Relaxed structures: AlTaO4

Films of AlTaO4 with (100) faces were cut to different thicknesses. Each has the bulk's composition, and bare surfaces. The in-plane lattice was held at the bulk's, and all atoms relaxed.

The (100) surface of AlTaO4 (C2/m), 5.8 Å film, relaxed in PBEsol (VASP):
12
Lattice="3.7854 0 0 0 6.4584 0 0 0 17.4588" pbc="T T F"
O 0 2.278 6.69
O 0 5.558 6.69
Al 0 3.918 7.407
Ta 0 0.689 7.637
O 1.893 3.918 7.829
O 1.893 0.69 8.166
O 0 3.916 9.293
O 0 0.687 9.63
Ta 1.893 3.916 9.822
Al 1.893 0.687 10.051
O 1.893 2.327 10.769
O 1.893 5.505 10.768

The (100) surface of AlTaO4 (C2/m), 11.6 Å film, relaxed in PBEsol (VASP):
24
Lattice="3.7854 0 0 0 6.4584 0 0 0 23.2526" pbc="T T F"
O 0 5.865 6.521
O 0 2.919 6.997
Ta 0 1.058 7.389
O 1.893 1.033 7.802
Al 0 4.521 7.819
O 1.893 4.766 8.48
O 0 0.17 9.153
Al 1.893 0.126 9.486
O 0 3.779 9.729
O 1.893 1.787 10.216
Ta 1.893 3.588 10.302
O 1.893 5.623 11.01
O 1.893 3.587 12.242
O 1.893 0.965 13.036
Ta 1.893 5.622 12.95
O 0 5.431 13.524
Al 1.893 2.626 13.766
O 0 2.582 14.1
O 1.893 4.444 14.772
Al 0 4.689 15.434
O 1.893 1.718 15.451
Ta 0 1.694 15.864
O 0 6.291 16.256
O 0 3.345 16.731

The (100) surface of AlTaO4 (C2/m), 17.4 Å film, relaxed in PBEsol (VASP):
36
Lattice="3.7854 0 0 0 6.4584 0 0 0 29.0464" pbc="T T F"
O 0 5.858 6.514
O 0 2.926 7.005
Ta 0 1.058 7.368
O 1.893 1.034 7.776
Al 0 4.523 7.833
O 1.893 4.768 8.493
O 0 0.171 9.129
Al 1.893 0.118 9.444
O 0 3.79 9.769
O 1.893 1.778 10.201
Ta 1.893 3.574 10.346
O 1.893 5.664 10.992
O 1.893 3.572 12.271
Ta 1.893 5.702 12.896
O 1.893 1.024 13.252
O 0 5.398 13.307
Al 1.893 2.713 13.91
O 0 2.814 14.36
O 1.893 4.543 14.686
Al 0 4.644 15.136
O 1.893 1.959 15.739
O 0 6.333 15.794
Ta 0 1.655 16.15
O 0 3.785 16.776
O 0 1.693 18.055
Ta 0 3.783 18.701
O 0 5.579 18.845
O 1.893 3.567 19.277
Al 0 0.78 19.603
O 1.893 0.728 19.917
O 0 2.589 20.553
Al 1.893 2.834 21.213
O 0 6.323 21.27
Ta 1.893 6.299 21.679
O 1.893 4.431 22.041
O 1.893 1.499 22.532
